Relaxed structures: Y2Ir3Si5

In Y2Ir3Si5, one Si atom in 20 (site 3 of 3) was replaced by Zn, Ga or In. All runs used one cell of 40 atoms, in which the atoms and the lattice relaxed.

Y2Ir3Si5 (C2/c), relaxed in HSE06:
{"group": "C2/c", "cell": {"a": 12.781, "b": 9.916, "c": 5.789, "beta": 116.91}, "sites": [["Ir", "4e", 0, 0.0001, 0.75], ["Ir", "8f", 0.1399, 0.386, 0.6401], ["Si", "4e", 0, 0.4999, 0.25], ["Si", "8f", 0.1049, 0.156, 0.6048], ["Si", "8f", 0.2262, 0.0001, 0.4762], ["Y", "8f", 0.1308, 0.271, 0.1309]]}

Zn substituting for Si (site 3 of 3) in Y2Ir3Si5 (C2/c), 1 in 20, relaxed in r2SCAN:
40
Lattice="-4.9459 -5.8145 2.8059 -4.9573 5.7576 -2.9371 -5.0979 -5.8336 -8.7192" pbc="T T T"
Si -10.127 -2.731 -10.177
Si -6.754 -4.665 -8.756
Y -12.338 -4.406 -8.792
Y -7.382 -1.614 -8.757
Zn -8.385 1.171 -8.756
Ir -9.051 -4.271 -8.609
Si -5.15 -3.44 -7.351
Si -10.073 -6.037 -7.315
Ir -5.212 -5.876 -7.297
Si -9.945 -2.494 -7.333
Ir -10.908 -4.182 -6.075
Ir -6.006 -1.669 -6.015
Y -7.683 -4.288 -5.855
Si -8.332 -1.21 -5.9
Y -7.248 1.527 -5.91
Si -6.687 -7.066 -5.842
Ir -8.987 -7.519 -5.724
Si -9.942 -5.705 -4.48
Si -9.891 -2.639 -4.503
Ir -9.914 -0.024 -4.467
Ir -5.094 -5.863 -4.397
Si -5.008 -3.186 -4.372
Si -4.985 -0.046 -4.415
Y -7.616 -7.294 -2.973
Si -6.521 -4.56 -2.982
Ir -8.811 -4.184 -3
Y -7.236 -1.542 -3
Si -8.405 1.172 -2.972
Ir -6.114 1.557 -2.96
Ir -3.85 -1.618 -2.929
Si -9.959 -2.66 -1.571
Si -4.963 -3.207 -1.515
Si -5.001 -0.033 -1.478
Si -6.504 -7.028 -0.11
Y -7.696 -4.324 -0.094
Ir -6.13 -1.699 -0.077
Si -8.43 -1.283 -0.097
Y -2.714 -1.587 -0.01
Ir -5.005 -5.829 1.365
Si -5.006 -3.218 1.426

Zn substituting for Si (site 3 of 3) in Y2Ir3Si5 (C2/c), 1 in 20, relaxed in PBEsol:
40
Lattice="-4.9233 -5.7932 2.7833 -4.9404 5.7372 -2.9222 -5.0846 -5.8123 -8.6669" pbc="T T T"
Si -10.09 -2.718 -10.12
Y -12.294 -4.385 -8.752
Si -6.744 -4.656 -8.701
Y -7.363 -1.62 -8.71
Zn -8.335 1.15 -8.708
Ir -9.03 -4.257 -8.553
Si -10.038 -6.026 -7.272
Si -5.121 -3.45 -7.281
Si -9.908 -2.466 -7.301
Ir -5.199 -5.867 -7.249
Ir -10.862 -4.158 -6.055
Ir -5.978 -1.66 -5.991
Si -8.288 -1.191 -5.873
Y -7.23 1.531 -5.88
Si -6.691 -7.04 -5.804
Y -7.653 -4.267 -5.818
Ir -8.978 -7.498 -5.677
Si -9.912 -5.665 -4.462
Si -9.864 -2.619 -4.478
Ir -5.082 -5.829 -4.377
Si -4.987 -3.186 -4.363
Si -4.971 -0.057 -4.395
Ir -9.877 -0.022 -4.448
Y -7.586 -7.27 -2.959
Si -6.513 -4.545 -2.962
Ir -8.792 -4.163 -2.978
Y -7.211 -1.54 -2.992
Si -8.358 1.161 -2.961
Ir -6.081 1.554 -2.958
Ir -3.848 -1.615 -2.916
Si -9.921 -2.626 -1.567
Si -4.945 -3.208 -1.513
Si -4.98 -0.025 -1.473
Si -6.494 -6.993 -0.118
Y -7.661 -4.304 -0.094
Ir -6.096 -1.696 -0.088
Si -8.379 -1.27 -0.101
Y -2.702 -1.583 -0.008
Ir -4.982 -5.81 1.352
Si -4.98 -3.214 1.409

Zn substituting for Si (site 3 of 3) in Y2Ir3Si5 (C2/c), 1 in 20, relaxed in HSE06:
40
Lattice="-4.9364 -5.8069 2.787 -4.9458 5.7441 -2.9264 -5.0981 -5.8308 -8.6884" pbc="T T T"
Si -10.121 -2.738 -10.142
Y -12.318 -4.413 -8.781
Si -6.778 -4.685 -8.728
Y -7.375 -1.645 -8.73
Zn -8.351 1.132 -8.729
Ir -9.067 -4.27 -8.565
Si -10.071 -6.047 -7.282
Ir -5.218 -5.877 -7.274
Si -5.175 -3.46 -7.349
Si -9.912 -2.482 -7.294
Ir -10.874 -4.175 -6.067
Ir -5.969 -1.682 -6.013
Si -8.292 -1.197 -5.884
Y -7.236 1.528 -5.889
Si -6.701 -7.045 -5.825
Y -7.671 -4.277 -5.831
Ir -8.99 -7.527 -5.691
Si -9.926 -5.697 -4.477
Si -9.869 -2.63 -4.496
Ir -9.893 -0.029 -4.458
Ir -5.098 -5.854 -4.384
Si -4.975 -0.058 -4.403
Si -5.011 -3.186 -4.348
Y -7.596 -7.282 -2.967
Si -6.524 -4.561 -2.973
Ir -8.807 -4.178 -2.995
Y -7.217 -1.546 -2.993
Si -8.375 1.153 -2.973
Ir -6.094 1.55 -2.96
Ir -3.84 -1.617 -2.926
Si -9.945 -2.651 -1.579
Si -4.955 -3.197 -1.516
Si -4.992 -0.043 -1.474
Si -6.502 -7 -0.115
Y -7.688 -4.32 -0.1
Ir -6.12 -1.707 -0.074
Si -8.407 -1.271 -0.1
Y -2.716 -1.593 -0.005
Ir -4.997 -5.817 1.352
Si -4.995 -3.224 1.411

Ga substituting for Si (site 3 of 3) in Y2Ir3Si5 (C2/c), 1 in 20, relaxed in r2SCAN:
40
Lattice="-4.9891 -5.7408 2.9039 -4.9648 5.718 -2.9069 -4.9925 -5.742 -8.7201" pbc="T T T"
Si -9.977 -2.617 -10.18
Si -6.556 -4.534 -8.724
Y -12.241 -4.271 -8.709
Ir -8.852 -4.153 -8.712
Y -7.254 -1.534 -8.725
Ga -8.373 1.194 -8.724
Si -9.957 -5.804 -7.272
Ir -5.057 -5.769 -7.292
Si -5.022 -3.162 -7.306
Si -9.944 -2.573 -7.276
Ir -8.818 -7.376 -5.818
Si -6.54 -6.957 -5.814
Y -7.671 -4.253 -5.815
Ir -10.97 -4.133 -5.816
Ir -6.123 -1.626 -5.817
Si -8.409 -1.2 -5.816
Y -7.234 1.49 -5.83
Si -9.946 -5.797 -4.359
Si -4.982 -0.028 -4.365
Ir -5.045 -5.761 -4.338
Si -5.013 -3.145 -4.322
Si -9.934 -2.575 -4.347
Y -7.662 -7.225 -2.904
Si -6.541 -4.517 -2.906
Ir -8.837 -4.152 -2.913
Ir -3.835 -1.607 -2.903
Y -7.263 -1.505 -2.905
Si -8.409 1.201 -2.907
Ir -6.11 1.579 -2.909
Si -4.982 -3.137 -1.451
Si -9.969 -2.613 -1.458
Ir -4.991 -5.719 -1.449
Si -4.988 -0.028 -1.448
Si -6.533 -6.945 -0.002
Y -7.698 -4.249 -0.002
Ir -6.141 -1.619 0
Y -2.699 -1.515 -0.006
Si -8.435 -1.224 0
Ir -5 -5.727 1.447
Si -4.984 -3.147 1.446

Ga substituting for Si (site 3 of 3) in Y2Ir3Si5 (C2/c), 1 in 20, relaxed in PBEsol:
40
Lattice="-4.9734 -5.7133 2.8847 -4.9504 5.691 -2.889 -4.9784 -5.7147 -8.6654" pbc="T T T"
Si -9.949 -2.598 -10.116
Si -6.551 -4.519 -8.671
Y -12.206 -4.249 -8.657
Ir -8.833 -4.135 -8.654
Y -7.234 -1.533 -8.669
Ga -8.329 1.179 -8.67
Si -5.004 -3.163 -7.252
Si -9.928 -5.778 -7.225
Ir -5.043 -5.74 -7.244
Si -9.912 -2.55 -7.232
Ir -8.8 -7.345 -5.777
Si -6.535 -6.921 -5.777
Y -7.646 -4.229 -5.779
Ir -10.931 -4.111 -5.781
Ir -6.099 -1.619 -5.781
Si -8.371 -1.184 -5.783
Y -7.215 1.489 -5.793
Si -9.915 -5.765 -4.333
Ir -5.031 -5.729 -4.314
Si -4.994 -3.144 -4.304
Si -9.903 -2.551 -4.323
Si -4.968 -0.025 -4.339
Y -7.635 -7.191 -2.886
Si -6.535 -4.498 -2.887
Ir -8.818 -4.129 -2.897
Ir -3.832 -1.6 -2.889
Y -7.244 -1.499 -2.888
Si -8.373 1.191 -2.89
Ir -6.088 1.574 -2.893
Ir -4.977 -5.691 -1.442
Si -4.968 -3.13 -1.444
Si -9.94 -2.59 -1.45
Si -4.974 -0.026 -1.441
Si -6.527 -6.906 -0.004
Y -7.674 -4.225 -0.003
Ir -6.117 -1.613 -0.001
Y -2.69 -1.511 -0.006
Si -8.398 -1.213 0.001
Ir -4.985 -5.702 1.437
Si -4.971 -3.142 1.438

In substituting for Si (site 3 of 3) in Y2Ir3Si5 (C2/c), 1 in 20, relaxed in r2SCAN:
40
Lattice="-5.0356 -5.7772 2.9383 -4.958 5.7422 -2.8738 -4.9606 -5.7837 -8.6988" pbc="T T T"
Si -9.932 -2.643 -10.154
Si -6.537 -4.596 -8.712
Y -12.187 -4.322 -8.676
Ir -8.836 -4.207 -8.699
Y -7.218 -1.642 -8.723
In -8.258 1.198 -8.669
Ir -5.083 -5.87 -7.286
Si -5.056 -3.168 -7.323
Si -9.922 -5.844 -7.206
Si -9.932 -2.64 -7.223
Ir -8.807 -7.476 -5.773
Si -6.536 -7.04 -5.762
Y -7.629 -4.32 -5.791
Ir -6.165 -1.674 -5.776
Si -8.421 -1.153 -5.795
Y -7.214 1.522 -5.724
Ir -10.746 -4.153 -5.567
Si -4.99 -0.054 -4.356
Si -9.956 -5.999 -4.271
Ir -5.119 -5.802 -4.286
Si -5.072 -3.155 -4.236
Si -9.953 -2.442 -4.207
Ir -8.944 -4.197 -2.971
Si -6.616 -4.52 -2.88
Ir -3.84 -1.61 -2.878
Y -7.275 -1.504 -2.862
Si -8.416 1.209 -2.854
Ir -6.099 1.578 -2.878
Y -7.649 -7.245 -2.842
Ir -5.033 -5.717 -1.419
Si -5.007 -3.135 -1.421
Si -9.997 -2.646 -1.411
Si -4.997 -0.059 -1.425
Y -7.755 -4.267 0.007
Ir -6.166 -1.623 0.044
Y -2.715 -1.539 0.026
Si -8.466 -1.231 0.038
Si -6.594 -6.947 0.076
Ir -5.027 -5.741 1.474
Si -5.001 -3.186 1.454

In substituting for Si (site 3 of 3) in Y2Ir3Si5 (C2/c), 1 in 20, relaxed in PBEsol:
40
Lattice="-5.0199 -5.7552 2.9239 -4.937 5.7213 -2.8486 -4.932 -5.7602 -8.6307" pbc="T T T"
Si -9.885 -2.621 -10.065
Si -6.515 -4.586 -8.646
Y -12.129 -4.3 -8.598
Ir -8.799 -4.192 -8.626
Y -7.181 -1.645 -8.644
In -8.187 1.181 -8.602
Ir -5.053 -5.842 -7.223
Si -5.023 -3.177 -7.25
Si -9.882 -2.621 -7.157
Si -9.878 -5.81 -7.136
Ir -8.778 -7.455 -5.721
Si -6.517 -7.011 -5.715
Y -7.588 -4.301 -5.744
Ir -6.124 -1.67 -5.717
Si -8.368 -1.133 -5.745
Y -7.186 1.527 -5.675
Ir -10.684 -4.136 -5.505
Ir -5.094 -5.77 -4.253
Si -4.967 -0.028 -4.323
Si -9.913 -5.982 -4.228
Si -5.042 -3.177 -4.212
Si -9.908 -2.409 -4.171
Ir -8.922 -4.177 -2.954
Ir -3.838 -1.605 -2.869
Y -7.612 -7.222 -2.815
Si -6.609 -4.504 -2.847
Y -7.248 -1.5 -2.834
Si -8.371 1.202 -2.825
Ir -6.07 1.578 -2.85
Ir -5.017 -5.688 -1.405
Si -4.992 -3.126 -1.41
Si -9.959 -2.627 -1.389
Si -4.981 -0.061 -1.412
Y -7.726 -4.242 0.016
Y -2.706 -1.534 0.028
Si -6.589 -6.912 0.079
Ir -6.135 -1.616 0.058
Si -8.422 -1.218 0.055
Ir -5.01 -5.724 1.468
Si -4.993 -3.191 1.454

In substituting for Si (site 3 of 3) in Y2Ir3Si5 (C2/c), 1 in 20, relaxed in HSE06:
40
Lattice="-5.0251 -5.7668 2.9263 -4.9439 5.7328 -2.854 -4.9408 -5.7752 -8.6507" pbc="T T T"
Si -9.896 -2.617 -10.094
Si -6.53 -4.602 -8.669
Ir -8.823 -4.199 -8.659
Y -7.192 -1.649 -8.675
Y -12.151 -4.314 -8.622
In -8.205 1.185 -8.613
Si -5.045 -3.173 -7.277
Ir -5.064 -5.855 -7.242
Si -9.893 -5.847 -7.163
Si -9.918 -2.63 -7.192
Y -7.601 -4.312 -5.763
Si -8.389 -1.124 -5.767
Ir -8.784 -7.471 -5.73
Si -6.531 -7.011 -5.724
Ir -6.158 -1.673 -5.746
Y -7.183 1.529 -5.674
Ir -10.688 -4.136 -5.523
Ir -5.099 -5.786 -4.264
Si -4.974 -0.065 -4.33
Si -9.933 -5.996 -4.242
Si -5.057 -3.15 -4.219
Si -9.937 -2.424 -4.164
Ir -8.933 -4.188 -2.962
Si -6.609 -4.522 -2.867
Ir -3.826 -1.616 -2.858
Y -7.634 -7.233 -2.821
Y -7.252 -1.508 -2.848
Si -8.374 1.197 -2.826
Ir -6.063 1.577 -2.841
Ir -5.013 -5.703 -1.41
Si -4.984 -3.133 -1.404
Si -9.961 -2.64 -1.389
Si -4.985 -0.085 -1.412
Y -7.736 -4.261 0.004
Ir -6.153 -1.628 0.046
Y -2.711 -1.545 0.032
Si -8.434 -1.211 0.039
Si -6.586 -6.92 0.088
Si -4.987 -3.183 1.448
Ir -5.015 -5.727 1.47
